Crystal record: Cu2VTe3Se (Cm)

Cu2VTe3Se was modelled from Cu2VS4 (P-42m) by replacing 25% of the S by Se in an ordered pattern, then replacing S by Te.

Method
We optimised the atoms and lattice with plane-wave r2SCAN+D3(BJ) in VASP, keeping the symmetry. We then ran the hybrid HSE06+D3(BJ) (VASP) on the result. For comparison we relaxed it with rev-vdW-DF2 (VASP).

Computing times, on virtual CPUs of a shared Intel Xeon server
Method | k-points | One run
r2SCAN+D3(BJ) (VASP) | 8×8×8 | not given
rev-vdW-DF2 (VASP) | 8×8×8 | not given
OFR2 (VASP) | 8×8×8 | not given
r2SCAN (GPAW) | 8×8×8 | 5.6 min on 8 CPUs
HSE06+D3(BJ) (VASP) | 8×8×8 | not given
PBEsol+DMFT (w2dynamics) | 6×6×6 | not given
One run is the wall time to compute the 7-atom cell from scratch, at fixed geometry with those k-points, plus any analysis of its bands, orbitals and charges, which differs between methods. HSE06+D3(BJ) (VASP) takes its exact exchange from every second k-point along each axis. DMFT's k-points and times are for primitive cells, which can have fewer atoms, and one run covers its bands and all the iterations of its loop.

Optical values are for the mean permittivity over polarisations, from direct transitions, broadened by 0.1 eV or more, and lack excitons, local fields and phonons. They have a k-mesh of their own (12×12×12), which can leave them a few per cent off. Free electrons have Gaussian fillings of 0.2 eV here, and an assumed damping of 0.1 eV. In tests on known metals, the reflectance of orange or red light was typically 5 points off, but up to 30 in coloured ones such as copper and gold. In tests on known crystals, the index and extinction at 193 nm were typically 0.1 off, and at times 0.6. HSE06+D3(BJ) tends to make a metal's bands too wide and its moments too large, so a GGA is often nearer to measurement. The density of states is a broadened average over interpolated bands, and can be 20% or more from the value at the Fermi level itself.

Structure
The crystal is monoclinic (Cm). Its primitive cell in fractional coordinates:
a, b, c = 5.668, 5.668, 5.732 Å; α, β, γ = 93.05°, 93.05°, 88.62°
Se 0.2412 0.2412 0.2446
Te 0.2384 0.7412 0.7337
Te 0.7671 0.7671 0.2732
Te 0.7412 0.2384 0.7337
V 0.002 0.002 0.0078
Cu 0.4983 0.0118 0.0035
Cu 0.0118 0.4983 0.0035

Properties
Property | Method and value
Formation energy (eV/atom) | r2SCAN+D3(BJ) gives −0.239, rev-vdW-DF2 gives −0.183
Volume per atom (Å³) | r2SCAN+D3(BJ) gives 26.22, rev-vdW-DF2 gives 26.34
Reflectance at 589 nm (%) | r2SCAN+D3(BJ) gives 35.5, rev-vdW-DF2 gives 39.3
Refractive index at 589 nm | r2SCAN+D3(BJ) gives 3.02, rev-vdW-DF2 gives 3.08
Extinction coefficient at 193 nm | r2SCAN+D3(BJ) gives 1.40, rev-vdW-DF2 gives 1.68
Density of states at E_F (states/eV per atom) | r2SCAN+D3(BJ) gives 0.60, HSE06+D3(BJ) gives 0.49, rev-vdW-DF2 gives 0.63

It has no band gap in r2SCAN+D3(BJ). It has none in HSE06+D3(BJ) either. Dynamical mean-field theory (PBEsol+DMFT in w2dynamics; U = 5.8 eV and J = 0.64 eV on V d; a static U of 3 eV on Se p and 2 eV on Te p) describes the paramagnet at 600 K. Such results depend on U and J, and some true Mott insulators stay metals. The paramagnet is a Fermi liquid. It has a mass enhancement of 1.0 and no large unscreened d moment.